Computed properties of Mn3CuZn4 (Cmmm)

The starting structure is that of MnZn (Pm-3m), with 1/4 of the Mn replaced by Cu in one ordered arrangement.

Method
Structure relaxed by PBEsol in the program GPAW. Relaxed separately: the machine-learned potential PET-OMat-S.

Computing times, on virtual CPUs of a shared server
Method | k-points | One run
PBEsol (GPAW) | 7×7×10 | 4.2 min on 8 CPUs
PET-OMat-S | n/a | under 1 s on 1 CPU
One run is the wall time to compute the 8-atom cell from scratch, at fixed geometry with those k-points, plus any analysis of its bands, orbitals and charges, which differs between methods.

The density of states is a broadened average over interpolated bands, and can be 20% or more from the value at the Fermi level itself. The formation energy's elemental references include antiferromagnetic fcc Mn. The spins were started parallel, and another order may lie lower. The k-mesh alone can make changes of about 3% in the density of states, so its trend here is hardly resolved.

Properties
Property | PBEsol | PET-OMat-S
Formation energy (eV/atom) | 0.067 | 0.000
Spin moment per atom (μB) | 1.03 | n/a
Volume per atom (Å³) | 12.65 | 13.52
Bulk modulus (GPa) | n/a | 91
Density of states at E_F (states/eV per atom) | 0.66 | n/a

It has no band gap in PBEsol, and the states at the Fermi level are mainly Mn d.

Stability
At 0 K, PET-OMat-S finds no imaginary vibration in a supercell of 64 atoms. In PBEsol it is unstable against its elements.

Structure
data_Mn3CuZn4
_symmetry_space_group_name_H-M 'Cmmm'
_symmetry_Int_Tables_number 65
_cell_length_a 6.917
_cell_length_b 7.702
_cell_length_c 3.799
_cell_angle_alpha 90
_cell_angle_beta 90
_cell_angle_gamma 90
loop_
_atom_site_label
_atom_site_fract_x
_atom_site_fract_y
_atom_site_fract_z
Mn1 0 0.2545 0.5
Mn2 0 0.5 0
Cu1 0 0 0
Zn1 0.25 0.25 0
Zn2 0.245 0 0.5